Relaxed structures: In7GaP8

One point defect at a time was put into In7GaP8: P vacancy (site 4 of 4); P-on-In antisite (site 1 of 3); P-on-In antisite (site 2 of 3). The perfect cell has 32 atoms. Its lattice was held, and the atoms relaxed.

In7GaP8 (Fmm2), relaxed in r2SCAN (our DFT code):
{"group": "Fmm2", "cell": {"a": 8.272, "b": 16.551, "c": 11.688}, "sites": [["Ga", "4a", 0, 0, 0.4989], ["In", "4a", 0, 0, 0.0001], ["In", "8c", 0, 0.2458, 0.5003], ["In", "16e", 0.2496, 0.1226, 0.7499], ["P", "8b", 0.25, 0.25, 0.1274], ["P", "8c", 0, 0.1165, 0.379], ["P", "8c", 0, 0.1269, 0.8766], ["P", "8d", 0.2371, 0, 0.6173]]}

In7GaP8 (Fmm2), relaxed in PBEsol (our DFT code):
{"group": "Fmm2", "cell": {"a": 8.234, "b": 16.474, "c": 11.635}, "sites": [["Ga", "4a", 0, 0, 0.499], ["In", "4a", 0, 0, 0.0002], ["In", "8c", 0, 0.2457, 0.5003], ["In", "16e", 0.2496, 0.1226, 0.7499], ["P", "8b", 0.25, 0.25, 0.1274], ["P", "8c", 0, 0.1166, 0.3789], ["P", "8c", 0, 0.127, 0.8766], ["P", "8d", 0.2373, 0, 0.6174]]}

In7GaP8 (Fmm2), relaxed in SOGGA11 (VASP):
{"group": "Fmm2", "cell": {"a": 8.325, "b": 16.67, "c": 11.754}, "sites": [["Ga", "4a", 0, 0, 0.4979], ["In", "4a", 0, 0, 0.0011], ["In", "8c", 0, 0.2442, 0.5003], ["In", "16e", 0.249, 0.122, 0.7499], ["P", "8b", 0.25, 0.25, 0.1282], ["P", "8c", 0, 0.115, 0.3786], ["P", "8c", 0, 0.1276, 0.878], ["P", "8d", 0.2343, 0, 0.6157]]}

In7GaP8 (Fmm2), relaxed in r2SCAN+D3(BJ)-ATM (our DFT code):
{"group": "Fmm2", "cell": {"a": 8.242, "b": 16.492, "c": 11.646}, "sites": [["Ga", "4a", 0, 0, 0.499], ["In", "4a", 0, 0, 0.0002], ["In", "8c", 0, 0.2457, 0.5002], ["In", "16e", 0.2496, 0.1226, 0.7499], ["P", "8b", 0.25, 0.25, 0.1275], ["P", "8c", 0, 0.1164, 0.379], ["P", "8c", 0, 0.127, 0.8766], ["P", "8d", 0.237, 0, 0.6172]]}

In7GaP8 (Fmm2), relaxed in HSE06 (our DFT code):
{"group": "Fmm2", "cell": {"a": 8.267, "b": 16.544, "c": 11.684}, "sites": [["Ga", "4a", 0, 0, 0.499], ["In", "4a", 0, 0, 0.0001], ["In", "8c", 0, 0.246, 0.5003], ["In", "16e", 0.2496, 0.1228, 0.75], ["P", "8b", 0.25, 0.25, 0.1273], ["P", "8c", 0, 0.1169, 0.3788], ["P", "8c", 0, 0.1268, 0.8764], ["P", "8d", 0.2378, 0, 0.6177]]}

A neutral P vacancy (site 4 of 4) in In7GaP8 (Fmm2), 32-atom cell, relaxed in r2SCAN (our DFT code):
{"group": "C2", "cell": {"a": 16.551, "b": 11.688, "c": 8.272, "beta": 90.0}, "sites": [["Ga", "4c", 0.2447, 0.2427, 0.7437], ["In", "4c", 0.0034, 0.2481, 0.7495], ["In", "4c", 0.0151, 0.7713, 0.2695], ["In", "4c", 0.1171, 0.9798, 0.4741], ["In", "4c", 0.1242, 0.5058, 0.9934], ["In", "4c", 0.1276, 0.5034, 0.5024], ["In", "4c", 0.1282, 0.9988, 0.9925], ["In", "4c", 0.2487, 0.7512, 0.7522], ["P", "2a", 0, 0.3767, 0], ["P", "2a", 0, 0.8786, 0], ["P", "2b", 0, 0.3776, 0.5], ["P", "4c", 0.1153, 0.6387, 0.7441], ["P", "4c", 0.1244, 0.1249, 0.2434], ["P", "4c", 0.1287, 0.1172, 0.7316], ["P", "4c", 0.1357, 0.63, 0.2501], ["P", "4c", 0.2463, 0.367, 0.9809], ["P", "4c", 0.2495, 0.3661, 0.5132]]}

A neutral P vacancy (site 4 of 4) in In7GaP8 (Fmm2), 32-atom cell, relaxed in PBEsol (our DFT code):
{"group": "C2", "cell": {"a": 16.474, "b": 11.635, "c": 8.234, "beta": 90.0}, "sites": [["Ga", "4c", 0.2445, 0.2427, 0.7433], ["In", "4c", 0.0034, 0.2479, 0.7495], ["In", "4c", 0.0149, 0.7722, 0.2716], ["In", "4c", 0.1157, 0.9786, 0.4744], ["In", "4c", 0.1241, 0.5062, 0.9936], ["In", "4c", 0.1278, 0.5036, 0.5025], ["In", "4c", 0.1281, 0.9987, 0.9924], ["In", "4c", 0.2488, 0.7512, 0.7523], ["P", "2a", 0, 0.3767, 0], ["P", "2a", 0, 0.8779, 0], ["P", "2b", 0, 0.3776, 0.5], ["P", "4c", 0.115, 0.6392, 0.744], ["P", "4c", 0.1243, 0.1244, 0.244], ["P", "4c", 0.1284, 0.1165, 0.7308], ["P", "4c", 0.1353, 0.6304, 0.2504], ["P", "4c", 0.2462, 0.3671, 0.9807], ["P", "4c", 0.2499, 0.3664, 0.5127]]}

A neutral P vacancy (site 4 of 4) in In7GaP8 (Fmm2), 32-atom cell, relaxed in SOGGA11 (VASP):
{"group": "C2", "cell": {"a": 16.67, "b": 11.754, "c": 8.325, "beta": 90.0}, "sites": [["Ga", "4c", 0.2434, 0.2413, 0.7417], ["In", "4c", 0.0044, 0.2466, 0.7487], ["In", "4c", 0.0182, 0.7749, 0.275], ["In", "4c", 0.1142, 0.9743, 0.4684], ["In", "4c", 0.1238, 0.5069, 0.9907], ["In", "4c", 0.1283, 0.9995, 0.9889], ["In", "4c", 0.1286, 0.5049, 0.5036], ["In", "4c", 0.2482, 0.7527, 0.7541], ["P", "2a", 0, 0.3758, 0], ["P", "2a", 0, 0.8773, 0], ["P", "2b", 0, 0.3788, 0.5], ["P", "4c", 0.1122, 0.6435, 0.743], ["P", "4c", 0.1249, 0.1248, 0.2424], ["P", "4c", 0.1293, 0.1136, 0.7229], ["P", "4c", 0.1372, 0.6303, 0.2488], ["P", "4c", 0.2456, 0.3664, 0.9753], ["P", "4c", 0.2497, 0.3656, 0.5142]]}

A neutral P vacancy (site 4 of 4) in In7GaP8 (Fmm2), 32-atom cell, relaxed in r2SCAN+D3(BJ)-ATM (our DFT code):
{"group": "C2", "cell": {"a": 16.492, "b": 11.646, "c": 8.242, "beta": 90.0}, "sites": [["Ga", "4c", 0.2444, 0.2425, 0.7433], ["In", "4c", 0.0033, 0.2479, 0.7495], ["In", "4c", 0.0154, 0.7721, 0.2706], ["In", "4c", 0.1161, 0.9786, 0.4735], ["In", "4c", 0.1241, 0.5062, 0.9932], ["In", "4c", 0.1276, 0.5036, 0.5024], ["In", "4c", 0.1283, 0.9987, 0.9921], ["In", "4c", 0.2487, 0.7514, 0.7522], ["P", "2a", 0, 0.3767, 0], ["P", "2a", 0, 0.8784, 0], ["P", "2b", 0, 0.3776, 0.5], ["P", "4c", 0.1149, 0.6394, 0.7437], ["P", "4c", 0.1245, 0.1246, 0.2435], ["P", "4c", 0.1285, 0.1166, 0.7306], ["P", "4c", 0.1357, 0.6302, 0.2501], ["P", "4c", 0.246, 0.367, 0.9805], ["P", "4c", 0.2496, 0.3663, 0.5132]]}

A neutral P vacancy (site 4 of 4) in In7GaP8 (Fmm2), 32-atom cell, relaxed in HSE06 (our DFT code):
{"group": "C2", "cell": {"a": 16.544, "b": 11.684, "c": 8.267, "beta": 90.0}, "sites": [["Ga", "4c", 0.2462, 0.2435, 0.7459], ["In", "4c", 0.0035, 0.2486, 0.7494], ["In", "4c", 0.0123, 0.7704, 0.2698], ["In", "4c", 0.1199, 0.9841, 0.4808], ["In", "4c", 0.1244, 0.5053, 0.9948], ["In", "4c", 0.1275, 0.5029, 0.5019], ["In", "4c", 0.128, 0.9977, 0.9946], ["In", "4c", 0.2491, 0.7499, 0.7517], ["P", "2a", 0, 0.3765, 0], ["P", "2a", 0, 0.8777, 0], ["P", "2b", 0, 0.3774, 0.5], ["P", "4c", 0.1167, 0.6365, 0.7449], ["P", "4c", 0.1237, 0.1242, 0.2448], ["P", "4c", 0.1292, 0.119, 0.7364], ["P", "4c", 0.134, 0.6304, 0.2506], ["P", "4c", 0.2465, 0.3672, 0.9834], ["P", "4c", 0.2495, 0.3657, 0.5127]]}

A neutral P-on-In antisite (site 1 of 3) in In7GaP8 (Fmm2), 32-atom cell, spin-polarized, relaxed in r2SCAN (our DFT code):
{"group": "Amm2", "cell": {"a": 8.272, "b": 16.551, "c": 11.688}, "sites": [["Ga", "2a", 0, 0, 0.4978], ["Ga", "2b", 0.5, 0, 0.9987], ["In", "2b", 0.5, 0, 0.4984], ["In", "4d", 0, 0.2476, 0.5007], ["In", "4e", 0.5, 0.2479, 0.0012], ["In", "8f", 0.2485, 0.1207, 0.7527], ["In", "8f", 0.2498, 0.1213, 0.2465], ["P", "2a", 0, 0, 0.0018], ["P", "4c", 0.2372, 0, 0.6166], ["P", "4c", 0.2621, 0, 0.1101], ["P", "4d", 0, 0.1172, 0.8852], ["P", "4d", 0, 0.1174, 0.3775], ["P", "4e", 0.5, 0.1174, 0.8805], ["P", "4e", 0.5, 0.1262, 0.3738], ["P", "8f", 0.2488, 0.2487, 0.629]]}

A neutral P-on-In antisite (site 1 of 3) in In7GaP8 (Fmm2), 32-atom cell, spin-polarized, relaxed in PBEsol (our DFT code):
{"group": "Amm2", "cell": {"a": 8.234, "b": 16.474, "c": 11.635}, "sites": [["Ga", "2a", 0, 0, 0.4981], ["Ga", "2b", 0.5, 0, 0.9974], ["In", "2b", 0.5, 0, 0.4986], ["In", "4d", 0, 0.2465, 0.5005], ["In", "4e", 0.5, 0.2496, 0.0008], ["In", "8f", 0.2476, 0.1215, 0.2448], ["In", "8f", 0.2477, 0.1202, 0.7547], ["P", "2a", 0, 0, 0.0037], ["P", "4c", 0.2373, 0, 0.6175], ["P", "4c", 0.255, 0, 0.1059], ["P", "4d", 0, 0.1168, 0.8895], ["P", "4d", 0, 0.117, 0.377], ["P", "4e", 0.5, 0.1183, 0.8812], ["P", "4e", 0.5, 0.1249, 0.3709], ["P", "8f", 0.2486, 0.2475, 0.6294]]}

A neutral P-on-In antisite (site 1 of 3) in In7GaP8 (Fmm2), 32-atom cell, spin-polarized, relaxed in SOGGA11 (VASP):
{"group": "Amm2", "cell": {"a": 8.325, "b": 16.67, "c": 11.754}, "sites": [["Ga", "2a", 0, 0, 0.4972], ["Ga", "2b", 0.5, 0, 0.9972], ["In", "2b", 0.5, 0, 0.4984], ["In", "4d", 0, 0.2458, 0.499], ["In", "4e", 0.5, 0.2498, 0.5018], ["In", "8f", 0.2458, 0.1187, 0.757], ["In", "8f", 0.2472, 0.1203, 0.2422], ["P", "2a", 0, 0, 0.006], ["P", "4c", 0.235, 0, 0.6161], ["P", "4c", 0.2522, 0, 0.1003], ["P", "4d", 0, 0.1133, 0.8953], ["P", "4d", 0, 0.1156, 0.3761], ["P", "4e", 0.5, 0.1179, 0.8827], ["P", "4e", 0.5, 0.1249, 0.3692], ["P", "8f", 0.2472, 0.2464, 0.6309]]}

A neutral P-on-In antisite (site 1 of 3) in In7GaP8 (Fmm2), 32-atom cell, spin-polarized, relaxed in r2SCAN+D3(BJ)-ATM (our DFT code):
{"group": "Amm2", "cell": {"a": 8.242, "b": 16.492, "c": 11.646}, "sites": [["Ga", "2a", 0, 0, 0.4978], ["Ga", "2b", 0.5, 0, 0.9987], ["In", "2b", 0.5, 0, 0.4985], ["In", "4d", 0, 0.2475, 0.5004], ["In", "4e", 0.5, 0.2479, 0.0012], ["In", "8f", 0.2483, 0.1207, 0.7528], ["In", "8f", 0.2496, 0.1212, 0.2463], ["P", "2a", 0, 0, 0.0024], ["P", "4c", 0.2371, 0, 0.6166], ["P", "4c", 0.2616, 0, 0.1097], ["P", "4d", 0, 0.1172, 0.8856], ["P", "4d", 0, 0.1173, 0.3774], ["P", "4e", 0.5, 0.1174, 0.8805], ["P", "4e", 0.5, 0.1262, 0.3736], ["P", "8f", 0.2487, 0.2486, 0.629]]}

A neutral P-on-In antisite (site 1 of 3) in In7GaP8 (Fmm2), 32-atom cell, spin-polarized, relaxed in HSE06 (our DFT code):
{"group": "Amm2", "cell": {"a": 8.267, "b": 16.544, "c": 11.684}, "sites": [["Ga", "2a", 0, 0, 0.4976], ["Ga", "2b", 0.5, 0, 0.999], ["In", "2b", 0.5, 0, 0.4982], ["In", "4d", 0, 0.2485, 0.5008], ["In", "4e", 0.5, 0.2479, 0.0012], ["In", "8f", 0.2487, 0.1207, 0.7524], ["In", "8f", 0.2502, 0.1214, 0.2467], ["P", "2a", 0, 0, 0.0027], ["P", "4c", 0.2379, 0, 0.6167], ["P", "4c", 0.2625, 0, 0.1107], ["P", "4d", 0, 0.1162, 0.8844], ["P", "4d", 0, 0.1182, 0.3773], ["P", "4e", 0.5, 0.1178, 0.8802], ["P", "4e", 0.5, 0.1263, 0.3742], ["P", "8f", 0.2488, 0.2488, 0.6288]]}

A neutral P-on-In antisite (site 2 of 3) in In7GaP8 (Fmm2), 32-atom cell, relaxed in r2SCAN (our DFT code):
32
Lattice="8.2717 0 0 0 8.2757 -5.8442 0 8.2757 5.8442" pbc="T T T"
Ga 4.136 8.32 -5.81
P 4.136 6.446 -4.411
P 4.136 10.247 -4.43
In 2.074 6.273 -2.962
In 6.198 6.273 -2.962
In 2.073 10.263 -2.911
In 6.199 10.263 -2.911
P 2.071 4.163 -1.512
P 6.2 4.163 -1.512
P 2.2 12.327 -1.392
P 6.072 12.327 -1.392
P 1.93 8.247 -1.342
P 6.342 8.247 -1.342
In 4.136 4.096 -0.014
In 0 4.205 -0.011
In 4.136 8.237 -0.042
In 0 12.328 0.019
P 4.136 12.387 -0.036
Ga 0 8.235 0.076
P 4.136 10.452 1.255
P 0 10.194 1.424
P 0 14.479 1.396
P 0 2.108 1.456
P 4.136 6.177 1.46
P 0 6.289 1.506
In 2.101 10.354 2.869
In 6.171 10.354 2.869
In 2.117 6.208 2.994
In 6.155 6.208 2.994
P 2.205 8.318 4.441
P 6.067 8.318 4.441
In 0 8.317 5.79

A neutral P-on-In antisite (site 2 of 3) in In7GaP8 (Fmm2), 32-atom cell, relaxed in PBEsol (our DFT code):
32
Lattice="8.2338 0 0 0 8.2369 -5.8176 0 8.2369 5.8176" pbc="T T T"
P 4.117 6.33 -4.455
P 4.117 10.176 -4.402
In 2.069 6.226 -2.951
In 6.165 6.226 -2.951
In 2.07 10.239 -2.881
In 6.164 10.239 -2.881
P 2.061 4.133 -1.501
P 6.173 4.133 -1.501
P 1.938 8.207 -1.352
P 6.296 8.207 -1.352
P 2.184 12.308 -1.376
P 6.05 12.308 -1.376
In 0 0.049 -0.032
Ga 4.117 0.027 0.015
In 4.117 4.059 -0.01
In 0 4.187 -0.008
In 4.117 8.205 -0.025
In 0 12.28 0.012
P 4.117 12.38 -0.008
Ga 0 8.193 0.05
P 4.117 10.402 1.28
P 0 10.145 1.401
P 0 14.411 1.398
P 0 2.113 1.469
P 4.117 6.139 1.452
P 0 6.269 1.483
In 2.087 10.294 2.855
In 6.147 10.294 2.855
In 2.096 6.187 2.97
In 6.138 6.187 2.97
P 2.181 8.276 4.426
P 6.053 8.276 4.426

A neutral P-on-In antisite (site 2 of 3) in In7GaP8 (Fmm2), 32-atom cell, relaxed in SOGGA11 (VASP):
32
Lattice="8.3254 0 0 0 8.335 -5.877 0 8.335 5.877" pbc="T T T"
P 4.163 10.255 -4.416
In 2.102 6.298 -3.043
In 6.223 6.298 -3.043
In 2.108 10.369 -2.845
In 6.217 10.369 -2.845
P 2.089 4.187 -1.547
P 6.236 4.187 -1.547
P 1.941 8.262 -1.36
P 6.384 8.262 -1.36
P 2.286 12.466 -1.297
P 6.039 12.466 -1.297
Ga 4.163 0.048 -0.005
In 0 0.135 -0.024
In 4.163 4.062 -0.011
In 0 4.276 -0.021
In 4.163 8.242 -0.031
In 0 12.411 -0.007
P 4.163 12.538 0.027
Ga 0 8.244 0.07
P 4.163 10.548 1.19
P 4.163 14.689 1.243
P 0 10.231 1.386
P 0 14.605 1.355
P 0 2.211 1.544
P 4.163 6.165 1.487
P 0 6.344 1.552
In 2.129 10.425 2.831
In 6.197 10.425 2.831
In 2.135 6.261 3.057
In 6.191 6.261 3.057
P 2.219 8.422 4.473
P 6.107 8.422 4.473

A neutral P-on-In antisite (site 2 of 3) in In7GaP8 (Fmm2), 32-atom cell, relaxed in r2SCAN+D3(BJ)-ATM (our DFT code):
32
Lattice="8.2415 0 0 0 8.246 -5.8228 0 8.246 5.8228" pbc="T T T"
P 4.121 6.422 -4.397
P 4.121 10.211 -4.412
In 2.066 6.251 -2.953
In 6.175 6.251 -2.953
In 2.065 10.225 -2.899
In 6.176 10.225 -2.899
P 2.064 4.149 -1.507
P 6.178 4.149 -1.507
P 2.193 12.282 -1.384
P 6.049 12.282 -1.384
P 1.922 8.216 -1.336
P 6.32 8.216 -1.336
Ga 4.121 0.046 0.033
In 4.121 4.081 -0.014
In 0 4.191 -0.011
In 4.121 8.206 -0.042
In 0 12.282 0.018
P 4.121 12.347 -0.034
Ga 0 8.204 0.078
P 4.121 10.416 1.247
P 0 10.157 1.419
P 0 14.427 1.387
P 0 2.101 1.45
P 4.121 6.154 1.456
P 0 6.266 1.504
In 2.095 10.318 2.857
In 6.147 10.318 2.857
In 2.109 6.183 2.987
In 6.133 6.183 2.987
P 2.198 8.29 4.424
P 6.043 8.29 4.424
In 0 8.288 5.766

A neutral P-on-In antisite (site 2 of 3) in In7GaP8 (Fmm2), 32-atom cell, relaxed in HSE06 (our DFT code):
32
Lattice="8.2667 0 0 0 8.2721 -5.8421 0 8.2721 5.8421" pbc="T T T"
Ga 4.133 8.33 -5.792
P 4.133 6.488 -4.373
In 2.075 6.282 -2.962
In 6.191 6.282 -2.962
In 2.074 10.241 -2.922
In 6.193 10.241 -2.922
P 2.07 4.169 -1.514
P 6.197 4.169 -1.514
P 2.219 12.295 -1.396
P 6.047 12.295 -1.396
P 1.923 8.243 -1.337
P 6.343 8.243 -1.337
In 4.133 8.224 -0.058
In 4.133 4.111 -0.02
In 0 4.197 -0.014
In 0 12.322 0.032
P 4.133 12.35 -0.047
Ga 0 8.232 0.094
P 4.133 10.433 1.23
P 4.133 2 1.409
P 0 2.099 1.449
P 0 10.199 1.438
P 0 14.478 1.392
P 4.133 6.181 1.459
P 0 6.268 1.524
In 2.106 10.359 2.867
In 6.161 10.359 2.867
In 2.126 6.2 3.002
In 6.141 6.2 3.002
P 2.205 8.318 4.432
P 6.062 8.318 4.432
In 0 8.312 5.776
